Computed properties of KAlHfTiO6 (F-43m)

KAlHfTiO6 was modelled from KLaZrTiO6 (F-43m) by replacing Zr by Hf, then replacing La by Al.

How was it computed?
The geometry is from r2SCAN (our DFT code, 500 eV cutoff) under symmetry constraints. Single-point runs followed with the hybrid HSE06 (our DFT code). Values from PBEsol (our DFT code) and the machine-learned potential MACE-MPA-0 follow a separate relaxation.

Computing times, on virtual CPUs of a shared Intel Xeon server
Method | k-points | One run
r2SCAN (our DFT code) | 7×7×7 | 64 s on 1 CPU
r2SCAN (VASP) | 7×7×7 | not given
PBEsol (our DFT code) | 7×7×7 | 37 s on 1 CPU
r2SCAN (our DFT code, second run) | 7×7×7 | 41 s on 1 CPU
TASK (VASP) | 7×7×7 | not given
HSE06 (our DFT code) | 7×7×7 | 2.8 min on 6 CPUs
MACE-MPA-0 | n/a | under 1 s on 1 CPU
One run is the wall time to compute the 10-atom cell from scratch, at fixed geometry with those k-points, plus any analysis of its bands, orbitals and charges, which differs between methods.

A machine-learned potential finds that this structure, once disturbed, distorts and gains at least 599 meV per atom. HSE06 tends to make a metal's bands too wide and its moments too large, so a GGA is often nearer to measurement. The density of states is a broadened average over interpolated bands, and can be 20% or more from the value at the Fermi level itself.

What does the calculation predict?
Method | Formation energy (eV/atom) | Volume per atom (Å³) | Density of states at E_F (states/eV per atom) | Highest phonon at Γ (cm⁻¹)
r2SCAN | −2.406 | 12.47 | 0.37 | n/a
HSE06 | n/a | n/a | 0.28 | n/a
PBEsol | −2.288 | 12.40 | 0.40 | 880
MACE-MPA-0 | −2.400 | 12.80 | n/a | 854

It has no band gap in r2SCAN, and the states at the Fermi level are mainly O p. It has none in HSE06 either.

What is known of its stability?
At 0 K, PBEsol finds it unstable, with imaginary vibration at the zone centre (down to 352i cm⁻¹).

Where are the atoms?
data_KAlHfTiO6
_symmetry_space_group_name_H-M 'F-43m'
_symmetry_Int_Tables_number 216
_cell_length_a 7.93
_cell_length_b 7.93
_cell_length_c 7.93
_cell_angle_alpha 90
_cell_angle_beta 90
_cell_angle_gamma 90
loop_
_atom_site_label
_atom_site_fract_x
_atom_site_fract_y
_atom_site_fract_z
O1 0 0 0.2429
K1 0.25 0.25 0.75
Ti1 0 0 0
Hf1 0 0 0.5
Al1 0.25 0.25 0.25